Hexagonal TaVC2 from first principles

TaVC2 was derived from TaNbC2 (P-6m2; itself made from TaN by substitution) by replacing Nb by V.

How was it computed?
Structure relaxed by PBE in the program VASP. Also run on that structure: r2SCAN (VASP) and AM05 (Quantum ESPRESSO). Relaxed separately: the machine-learned potential SevenNet-l3i5.

Computing times, on virtual CPUs of a shared server
Method | k-points | One run
PBE (VASP) | 14×14×7 | not given
AM05 (Quantum ESPRESSO) | 14×14×7 | 3.1 min on 1 CPU
r2SCAN (VASP) | 14×14×7 | not given
SevenNet-l3i5 | n/a | under 1 s on 1 CPU
One run is the wall time to compute the 4-atom cell from scratch, at fixed geometry with those k-points, plus any analysis of its bands, orbitals and charges, which differs between methods.

The density of states is a broadened average over interpolated bands, and can be 20% or more from the value at the Fermi level itself. The formation energy's elemental references include diamond-cubic C. The spins were started parallel, and another order may lie lower. The k-mesh alone can make changes of about 3% in the density of states, so its trend here is hardly resolved.

Where are the atoms?
The crystal is hexagonal (P-6m2). Its primitive cell in POSCAR format:
TaVC2
1.0
0 -2.5685 1.4829
0 2.5685 1.4829
-5.5378 0 0
C V Ta
2 1 1
Direct
0.6667 0.3333 0.7346
0.6667 0.3333 0.2654
0 0 0.5
0 0 0

What does the calculation predict?
Property | Method and value
Formation energy (eV/atom) | PBE gives −0.144, SevenNet-l3i5 gives −0.177
Spin moment per atom (μB) | PBE gives 0.17, r2SCAN gives 0.37, AM05 gives 0.00
Volume per atom (Å³) | PBE gives 10.55, SevenNet-l3i5 gives 10.53
Bulk modulus (GPa) | SevenNet-l3i5 gives 222
Density of states within 0.4 eV of E_F (states/eV per atom) | PBE gives 0.75, r2SCAN gives 0.44, AM05 gives 0.85

It has no band gap in PBE, and the states at the Fermi level are mainly V d and Ta d.

What is known of its stability?
At 0 K, SevenNet-l3i5 finds no imaginary vibration in a supercell of 16 atoms.